Relaxed structures: InGaAs2

One point defect at a time was put into InGaAs2: As vacancy (next to 1 Ga and 3 In); In-on-Ga antisite (site 1 of 2); As-on-In antisite (site 2 of 2). The perfect cell has 32 atoms. Its lattice was held, and the atoms relaxed.

A neutral As vacancy (next to 1 Ga and 3 In) in InGaAs2 (R3m), 32-atom cell, spin-polarized, relaxed in PBE:
{"group": "R3m", "cell": {"a": 8.443, "c": 41.459}, "sites": [["As", "3a", 0, 0, 0.2502], ["As", "3a", 0, 0, 0.5044], ["As", "3a", 0, 0, 0.749], ["As", "9b", 0.0002, 0.5001, 0.5049], ["As", "9b", 0.0038, 0.5019, 0.7491], ["As", "9b", 0.0044, 0.5022, 0.2511], ["As", "9b", 0.008, 0.504, 0.9968], ["Ga", "3a", 0, 0, 0.1901], ["Ga", "3a", 0, 0, 0.9299], ["Ga", "9b", 0.0043, 0.5021, 0.9372], ["Ga", "9b", 0.1669, 0.3338, 0.5233], ["In", "3a", 0, 0, 0.4381], ["In", "3a", 0, 0, 0.6838], ["In", "9b", 0.0013, 0.5006, 0.4401], ["In", "9b", 0.04, 0.52, 0.6841]]}

A neutral In-on-Ga antisite (site 1 of 2) in InGaAs2 (R3m), 32-atom cell, relaxed in PBE:
{"group": "R3m", "cell": {"a": 8.443, "c": 41.459}, "sites": [["As", "3a", 0, 0, 0.253], ["As", "3a", 0, 0, 0.5046], ["As", "3a", 0, 0, 0.7487], ["As", "3a", 0, 0, 0.9953], ["As", "9b", 0.0001, 0.5, 0.2501], ["As", "9b", 0.0139, 0.507, 0.5034], ["As", "9b", 0.1668, 0.3336, 0.083], ["As", "9b", 0.167, 0.3339, 0.3289], ["Ga", "3a", 0, 0, 0.9353], ["Ga", "9b", 0.167, 0.334, 0.5232], ["Ga", "9b", 0.1673, 0.3346, 0.2692], ["In", "3a", 0, 0, 0.1894], ["In", "3a", 0, 0, 0.4402], ["In", "3a", 0, 0, 0.6853], ["In", "9b", 0.0002, 0.5001, 0.6855], ["In", "9b", 0.0022, 0.5011, 0.4393]]}

A neutral As-on-In antisite (site 2 of 2) in InGaAs2 (R3m), 32-atom cell, relaxed in PBE:
{"group": "R3m", "cell": {"a": 8.443, "c": 41.459}, "sites": [["As", "3a", 0, 0, 0.2503], ["As", "3a", 0, 0, 0.4392], ["As", "3a", 0, 0, 0.5035], ["As", "3a", 0, 0, 0.7492], ["As", "3a", 0, 0, 0.9952], ["As", "9b", 0.0011, 0.5006, 0.25], ["As", "9b", 0.1667, 0.3334, 0.3283], ["As", "9b", 0.1668, 0.3337, 0.8386], ["As", "9b", 0.1676, 0.3353, 0.0835], ["Ga", "3a", 0, 0, 0.1902], ["Ga", "3a", 0, 0, 0.9346], ["Ga", "9b", 0.1667, 0.3335, 0.268], ["Ga", "9b", 0.1669, 0.3338, 0.523], ["In", "3a", 0, 0, 0.6848], ["In", "9b", 0.0039, 0.502, 0.4411], ["In", "9b", 0.1671, 0.3342, 0.0185]]}
